Computed properties of AlPtNiZn (I-4m2)

This crystal was modelled from MgPtNiZn (I-4m2) by replacing Mg by Al.

How was it computed?
We optimised the atoms and lattice with plane-wave r2SCAN in our DFT code, keeping the symmetry. For comparison we relaxed it with PBEsol (our DFT code).

Computing times, on virtual CPUs of a shared AMD EPYC server
Method | k-points | One run
r2SCAN (our DFT code) | 12×12×12 | 67 s on 1 CPU
PBEsol (our DFT code) | 12×12×12 | 43 s on 1 CPU
v2-sregTM (VASP) | 12×12×12 | not given
rSCAN (VASP) | 12×12×12 | not given
HSE06 (our DFT code) | 10×10×10 | 72 s on 6 CPUs
HSE12 (our DFT code) | 10×10×10 | 42 s on 6 CPUs
PBEsol+DMFT (w2dynamics) | 18×18×18 | not given
One run is the wall time to compute the 4-atom cell from scratch, at fixed geometry with those k-points, plus any analysis of its bands, orbitals and charges, which differs between methods. DMFT's k-points and times are for primitive cells, which can have fewer atoms, and one run covers its bands and all the iterations of its loop.

The properties listed below are for a state with no moment on Ni. The plasma energy is the unscreened one, from the bands' slopes on the Fermi surface, which was sampled on a fine grid of its own, and not on the k-mesh. It is not the plasmon's energy, which is shifted by transitions between bands. Among metals that have been measured, Drude fits to optical data mostly come within 10% of such values for simple and noble metals. They are up to about 40% lower for transition metals and their compounds, and lower still for strongly correlated ones. The mean over directions is a root mean square, and can be far from the value in any one direction: here the values in the basal plane and along c differ by a factor of up to 1.6. Spin-orbit coupling can matter with Pt: in tests on metals with 5d elements, it lowered the plasma energy by 5% typically and 17% at most. The resistivity is only the part that phonons cause in a perfect, ordered crystal, by the Boltzmann equation with harmonic phonons and no thermal expansion. In tests, half of 74 compounds measured 1.1 to 2 times r2SCAN's value, or 1.2 to 2.1 times PBEsol's, in part from their defects. A quarter measured more, carbides often several times as much, and a few about a third less than was computed. Spin-orbit coupling is left out, and can matter with Pt: in tests with Ta, W, Re, Ir and Pt, leaving it out put the resistivity 4 to 36% low. The mean over directions is the inverse of the mean conductivity, and is near a polycrystal's value.

What does the calculation predict?
Property | Method and value
Formation energy (eV/atom) | r2SCAN gives −0.668, PBEsol gives −0.646
Volume per atom (Å³) | r2SCAN gives 13.03, PBEsol gives 12.92
Resistivity from phonons at 300 K (mean over directions), in μΩ cm | r2SCAN gives 5.24, PBEsol gives 5.08
Drude plasma energy (mean over directions), in eV | r2SCAN gives 6.83, PBEsol gives 6.71

It has no band gap in r2SCAN. It has none in HSE06 or HSE12 either. Dynamical mean-field theory (PBEsol+DMFT in w2dynamics; U = 8.5 eV and J = 0.93 eV on Ni d) describes the paramagnet at 600 K. Such results depend on U and J. The paramagnet is a Fermi liquid. It has a mass enhancement of 1.2 and no large unscreened d moment.

What is known of its stability?
At 0 K, r2SCAN finds no imaginary vibration in a supercell of 500 atoms.

Where are the atoms?
The crystal is tetragonal (I-4m2). Its primitive cell in extended XYZ format, in Å:
4
Lattice="-1.9396 1.9396 3.463 1.9396 -1.9396 3.463 1.9396 1.9396 -3.463" pbc="T T T"
Al 0 0 0
Ni 1.94 0 1.731
Zn 0 0 3.463
Pt 0 1.94 1.731